Computed properties of PdPt5Ge3 (Amm2)

The starting structure is that of Pt2Ge (P-62m), with 1/6 of the Pt replaced by Pd in one ordered arrangement.

Structure relaxed by PBEsol in the program GPAW. Relaxed separately: the machine-learned potential PET-OMat-S.

Computing times, on virtual CPUs of a shared server
Method | k-points | One run
PBEsol (GPAW) | 10×6×6 | 2.4 min on 6 CPUs
PET-OMat-S | n/a | under 1 s on 1 CPU
One run is the wall time to compute the 9-atom cell from scratch, at fixed geometry with those k-points, plus any analysis of its bands, orbitals and charges, which differs between methods.

The density of states is a broadened average over interpolated bands, and can be 20% or more from the value at the Fermi level itself.

The crystal is orthorhombic (Amm2). Its primitive cell in fractional coordinates:
a, b, c = 3.448, 6.765, 6.765 Å; α, β, γ = 120.53°, 90°, 90°
Ge 0 0.6631 0.3336
Ge 0 0.3336 0.6631
Ge 0.5 0.9976 0.9976
Pd 0 0.2763 0.2763
Pt 0.5 0.6171 0.6171
Pt 0.5 0.3836 0.0068
Pt 0.5 0.0068 0.3836
Pt 0 0.0026 0.7192
Pt 0 0.7192 0.0026

Method | Formation energy (eV/atom) | Volume per atom (Å³) | Bulk modulus (GPa) | Density of states at E_F (states/eV per atom)
PBEsol | −0.422 | 15.10 | n/a | 0.21
PET-OMat-S | −0.378 | 15.80 | 173 | n/a

It has no band gap in PBEsol.

At 0 K, PET-OMat-S finds no imaginary vibration in a supercell of 72 atoms.